Relaxed structures from a DFT study of Cr on Al's site in AlN (P63mc)

They can include metastable forms, forms that only their symmetry keeps from distorting, and reference structures, such as a clean host or a free molecule. Many lattices were held, and may come from another functional.

A supercell with the defect (35 Al, 1 Cr and 36 N atoms, charge +1, net moment 2 μB), relaxed in r2SCAN:
72
Lattice="9.3154 0 0 4.6577 8.0673 0 0 0 9.952" pbc="T T T"
Al 3.129 1.81 0.021
Al 6.187 1.81 0.021
Al 4.658 4.482 0.01
Al 7.736 4.494 0.021
Al 10.895 4.494 0.021
Al 6.207 7.142 0.021
Al 12.424 7.142 0.021
Al 9.316 7.171 0.014
N 3.105 1.792 1.908
N 6.206 1.792 1.908
N 9.313 1.791 1.867
N 4.655 4.48 1.906
N 7.758 4.481 1.908
N 10.868 4.481 1.907
N 6.208 7.167 1.908
N 9.313 7.169 1.909
N 12.418 7.166 1.908
Al 1.573 0.884 2.498
Al 4.657 0.893 2.504
Al 7.742 0.884 2.498
Al 3.109 3.587 2.505
Al 6.206 3.587 2.505
Al 9.315 3.61 2.498
Al 4.657 6.27 2.505
Al 7.765 6.276 2.504
Al 10.865 6.276 2.504
N 1.551 0.901 4.39
N 4.66 0.898 4.398
N 7.77 0.901 4.39
N 3.108 3.588 4.398
N 6.212 3.588 4.398
N 9.318 3.583 4.39
N 4.66 6.276 4.398
N 7.765 6.277 4.398
N 10.87 6.277 4.398
Al 3.108 1.795 4.982
Al 6.208 1.795 4.982
Al 9.316 1.793 4.981
Al 4.658 4.482 4.987
Al 7.76 4.483 4.982
Al 10.872 4.483 4.982
Al 6.21 7.168 4.982
Al 9.316 7.171 4.987
Al 12.422 7.168 4.982
N 3.102 1.79 6.885
N 6.209 1.79 6.885
N 9.313 1.791 6.89
N 4.655 4.48 6.885
N 7.761 4.479 6.885
N 10.865 4.479 6.885
N 6.208 7.17 6.885
N 9.313 7.169 6.885
N 12.418 7.17 6.885
Al 1.557 0.894 7.437
Al 7.758 0.894 7.437
Al 9.315 3.59 7.437
Al 4.657 0.894 7.466
Al 3.107 3.586 7.468
Al 6.208 3.587 7.468
Al 4.657 6.272 7.468
Al 7.765 6.276 7.466
Al 10.866 6.276 7.466
N 1.55 0.901 9.372
N 4.66 0.897 9.369
N 7.77 0.901 9.372
N 3.108 3.588 9.37
N 6.212 3.588 9.37
N 9.318 3.582 9.372
N 4.66 6.276 9.37
N 7.767 6.278 9.369
N 10.869 6.278 9.369
Cr 9.315 1.793 9.926

A supercell with the defect (95 Al, 1 Cr and 96 N atoms, charge +1, net moment 2 μB), relaxed in r2SCAN:
192
Lattice="12.4205 0 0 6.2102 10.7565 0 0 0 14.928" pbc="T T T"
Al 3.133 1.81 0.02
Al 6.21 1.794 0.008
Al 9.287 1.81 0.02
Al 4.664 4.486 0.008
Al 7.756 4.486 0.008
Al 10.84 4.498 0.019
Al 14.002 4.497 0.019
Al 6.21 7.163 0.008
Al 9.315 7.171 0.007
Al 12.42 7.174 0.01
Al 15.526 7.17 0.008
Al 7.763 9.828 0.019
Al 17.079 9.827 0.02
Al 10.87 9.858 0.01
Al 13.97 9.858 0.01
N 3.106 1.794 1.906
N 6.21 1.792 1.905
N 9.313 1.794 1.906
N 12.42 1.792 1.863
N 4.657 4.481 1.905
N 7.763 4.481 1.905
N 10.865 4.482 1.906
N 13.975 4.482 1.906
N 6.21 7.171 1.905
N 9.315 7.17 1.904
N 12.42 7.17 1.907
N 15.525 7.17 1.905
N 7.762 9.857 1.906
N 10.867 9.86 1.907
N 13.973 9.86 1.907
N 17.078 9.857 1.906
Al 1.574 0.884 2.498
Al 4.663 0.894 2.502
Al 7.757 0.894 2.502
Al 10.846 0.884 2.498
Al 3.11 3.589 2.505
Al 6.21 3.586 2.499
Al 9.31 3.589 2.505
Al 12.42 3.61 2.498
Al 4.658 6.274 2.499
Al 7.763 6.274 2.499
Al 10.867 6.281 2.502
Al 13.974 6.281 2.502
Al 6.21 8.958 2.505
Al 9.32 8.96 2.502
Al 12.42 8.964 2.5
Al 15.521 8.96 2.502
N 1.548 0.9 4.386
N 4.657 0.897 4.396
N 7.764 0.897 4.396
N 10.874 0.9 4.386
N 3.105 3.586 4.397
N 6.211 3.586 4.395
N 9.316 3.586 4.397
N 12.421 3.579 4.386
N 4.658 6.275 4.395
N 7.763 6.275 4.395
N 10.869 6.274 4.396
N 13.973 6.274 4.396
N 6.211 8.964 4.397
N 9.315 8.965 4.396
N 12.421 8.964 4.396
N 15.527 8.965 4.396
Al 3.106 1.794 4.988
Al 6.21 1.794 4.988
Al 9.314 1.794 4.988
Al 12.42 1.793 4.995
Al 4.659 4.483 4.988
Al 7.761 4.483 4.988
Al 10.867 4.482 4.988
Al 13.974 4.482 4.988
Al 6.21 7.169 4.988
Al 9.315 7.171 4.988
Al 12.42 7.172 4.988
Al 15.526 7.17 4.988
Al 7.762 9.859 4.988
Al 10.869 9.86 4.988
Al 13.972 9.86 4.988
Al 17.079 9.859 4.988
N 3.103 1.791 6.885
N 6.21 1.792 6.885
N 9.317 1.791 6.885
N 12.42 1.792 6.889
N 4.657 4.481 6.885
N 7.763 4.481 6.885
N 10.869 4.48 6.885
N 13.971 4.48 6.885
N 6.21 7.171 6.885
N 9.315 7.171 6.885
N 12.42 7.17 6.885
N 15.525 7.171 6.885
N 7.762 9.862 6.885
N 10.867 9.86 6.885
N 13.973 9.86 6.885
N 17.078 9.862 6.885
Al 1.554 0.896 7.477
Al 4.658 0.896 7.473
Al 7.762 0.896 7.473
Al 10.867 0.896 7.477
Al 3.106 3.586 7.473
Al 6.21 3.586 7.474
Al 9.315 3.586 7.473
Al 12.42 3.587 7.477
Al 4.658 6.275 7.474
Al 7.763 6.275 7.474
Al 10.868 6.276 7.473
Al 13.973 6.276 7.473
Al 6.21 8.963 7.473
Al 9.316 8.963 7.473
Al 12.42 8.964 7.473
Al 15.525 8.963 7.473
N 1.553 0.897 9.38
N 4.658 0.897 9.373
N 7.763 0.897 9.373
N 10.868 0.897 9.38
N 3.106 3.586 9.373
N 6.211 3.586 9.373
N 9.316 3.586 9.373
N 12.421 3.586 9.379
N 4.658 6.275 9.373
N 7.764 6.275 9.373
N 10.868 6.275 9.373
N 13.974 6.275 9.373
N 6.211 8.964 9.373
N 9.316 8.964 9.373
N 12.421 8.964 9.372
N 15.526 8.964 9.373
Al 3.11 1.794 9.955
Al 6.21 1.793 9.958
Al 9.311 1.794 9.955
Al 12.42 1.793 9.95
Al 4.659 4.483 9.958
Al 7.761 4.483 9.958
Al 10.864 4.485 9.956
Al 13.977 4.485 9.956
Al 6.21 7.169 9.958
Al 9.315 7.171 9.958
Al 12.42 7.172 9.958
Al 15.526 7.171 9.958
Al 7.764 9.856 9.956
Al 10.869 9.86 9.958
Al 13.972 9.86 9.958
Al 17.077 9.855 9.956
N 3.105 1.793 11.861
N 6.21 1.793 11.859
N 9.314 1.793 11.862
N 12.42 1.792 11.868
N 4.658 4.482 11.859
N 7.762 4.482 11.859
N 10.867 4.481 11.862
N 13.974 4.481 11.862
N 6.21 7.17 11.859
N 9.315 7.171 11.86
N 12.42 7.17 11.859
N 15.525 7.17 11.86
N 7.762 9.859 11.862
N 10.867 9.86 11.859
N 13.973 9.86 11.859
N 17.078 9.859 11.862
Al 1.558 0.894 12.409
Al 4.661 0.894 12.442
Al 7.759 0.894 12.442
Al 10.862 0.893 12.408
Al 3.11 3.588 12.443
Al 6.21 3.586 12.444
Al 9.311 3.588 12.443
Al 12.421 3.592 12.409
Al 4.658 6.275 12.444
Al 7.763 6.275 12.445
Al 10.868 6.279 12.443
Al 13.973 6.279 12.443
Al 6.21 8.958 12.443
Al 9.319 8.962 12.443
Al 12.42 8.964 12.445
Al 15.522 8.962 12.443
N 1.549 0.9 14.347
N 4.655 0.895 14.344
N 7.766 0.895 14.344
N 10.872 0.899 14.347
N 3.108 3.587 14.345
N 6.211 3.585 14.345
N 9.314 3.587 14.345
N 12.421 3.58 14.347
N 4.657 6.276 14.345
N 7.765 6.276 14.345
N 10.871 6.273 14.345
N 13.97 6.273 14.344
N 6.211 8.962 14.345
N 9.315 8.967 14.345
N 12.421 8.964 14.346
N 15.526 8.967 14.344
Cr 12.419 1.792 14.898

A supercell with the defect (35 Al, 1 Cr and 36 N atoms, charge +1, net moment 2 μB), relaxed in HSE06 with r2SCAN's correction to the forces for the k-mesh:
72
Lattice="9.3133 0 0 4.6567 8.0656 0 0 0 9.9491" pbc="T T T"
Al 3.128 1.809 0.021
Al 6.186 1.809 0.021
Al 4.657 4.481 0.009
Al 7.735 4.493 0.021
Al 10.892 4.493 0.021
Al 6.206 7.141 0.021
Al 12.421 7.141 0.021
Al 9.314 7.17 0.014
N 3.104 1.791 1.907
N 6.205 1.791 1.907
N 9.311 1.79 1.858
N 4.654 4.479 1.905
N 7.756 4.48 1.907
N 10.865 4.48 1.907
N 6.206 7.165 1.907
N 9.311 7.167 1.908
N 12.415 7.165 1.907
Al 1.573 0.884 2.496
Al 4.656 0.893 2.503
Al 7.74 0.884 2.496
Al 3.108 3.587 2.504
Al 6.205 3.587 2.504
Al 9.313 3.609 2.496
Al 4.656 6.268 2.504
Al 7.764 6.275 2.503
Al 10.863 6.275 2.503
N 1.55 0.901 4.388
N 4.659 0.898 4.397
N 7.768 0.901 4.388
N 3.107 3.587 4.397
N 6.211 3.587 4.397
N 9.316 3.582 4.388
N 4.659 6.275 4.397
N 7.764 6.275 4.397
N 10.868 6.275 4.397
Al 3.107 1.795 4.98
Al 6.207 1.795 4.98
Al 9.314 1.793 4.979
Al 4.657 4.481 4.985
Al 7.758 4.482 4.98
Al 10.869 4.482 4.98
Al 6.208 7.166 4.98
Al 9.314 7.17 4.985
Al 12.419 7.167 4.98
N 3.101 1.789 6.884
N 6.208 1.789 6.884
N 9.311 1.79 6.887
N 4.654 4.479 6.883
N 7.76 4.478 6.884
N 10.862 4.478 6.884
N 6.206 7.168 6.884
N 9.311 7.167 6.883
N 12.415 7.169 6.884
Al 1.556 0.894 7.435
Al 7.757 0.894 7.435
Al 9.313 3.589 7.435
Al 4.656 0.893 7.464
Al 3.106 3.586 7.465
Al 6.207 3.586 7.465
Al 4.656 6.27 7.465
Al 7.763 6.274 7.463
Al 10.863 6.274 7.463
N 1.542 0.906 9.373
N 4.659 0.897 9.367
N 7.777 0.906 9.373
N 3.107 3.587 9.367
N 6.211 3.587 9.367
N 9.316 3.572 9.373
N 4.659 6.275 9.367
N 7.765 6.276 9.367
N 10.867 6.276 9.367
Cr 9.314 1.793 9.925

A supercell with the defect (35 Al, 1 Cr and 36 N atoms, charge +1, net moment 2 μB), relaxed in PBEsol with r2SCAN's correction to the forces for the k-mesh:
72
Lattice="9.3391 0 0 4.6695 8.0879 0 0 0 9.9644" pbc="T T T"
Al 3.135 1.815 0.021
Al 6.204 1.815 0.021
Al 4.67 4.494 0.009
Al 7.757 4.504 0.021
Al 10.922 4.504 0.021
Al 6.222 7.162 0.021
Al 9.339 7.19 0.014
Al 12.456 7.162 0.021
N 3.112 1.796 1.911
N 6.221 1.796 1.911
N 9.336 1.795 1.855
N 4.667 4.491 1.91
N 7.777 4.492 1.911
N 10.895 4.492 1.911
N 6.223 7.184 1.911
N 9.336 7.187 1.913
N 12.45 7.184 1.911
Al 1.575 0.887 2.495
Al 4.669 0.895 2.507
Al 7.763 0.887 2.496
Al 3.116 3.596 2.508
Al 6.222 3.597 2.508
Al 9.339 3.617 2.496
Al 4.669 6.286 2.508
Al 7.785 6.292 2.507
Al 10.892 6.292 2.507
N 1.554 0.904 4.394
N 4.672 0.901 4.405
N 7.79 0.904 4.394
N 3.116 3.597 4.406
N 6.229 3.597 4.406
N 9.342 3.591 4.394
N 4.672 6.293 4.406
N 7.785 6.293 4.405
N 10.899 6.293 4.405
Al 3.115 1.799 4.987
Al 6.225 1.8 4.987
Al 9.339 1.798 4.985
Al 4.67 4.494 4.993
Al 7.78 4.494 4.987
Al 10.898 4.494 4.987
Al 6.225 7.187 4.987
Al 9.339 7.19 4.992
Al 12.453 7.187 4.987
N 3.109 1.794 6.895
N 6.225 1.794 6.896
N 9.336 1.795 6.897
N 4.667 4.491 6.895
N 7.781 4.49 6.896
N 10.891 4.49 6.896
N 6.223 7.188 6.896
N 9.336 7.187 6.895
N 12.449 7.188 6.895
Al 1.558 0.897 7.448
Al 7.78 0.897 7.448
Al 9.339 3.597 7.448
Al 4.669 0.896 7.474
Al 3.115 3.595 7.476
Al 6.224 3.596 7.476
Al 4.669 6.288 7.476
Al 7.785 6.292 7.474
Al 10.893 6.291 7.474
N 1.545 0.91 9.39
N 4.672 0.899 9.381
N 7.799 0.909 9.39
N 3.117 3.598 9.381
N 6.228 3.598 9.381
N 9.342 3.581 9.39
N 4.672 6.292 9.381
N 7.787 6.294 9.381
N 10.897 6.294 9.381
Cr 9.339 1.798 9.935
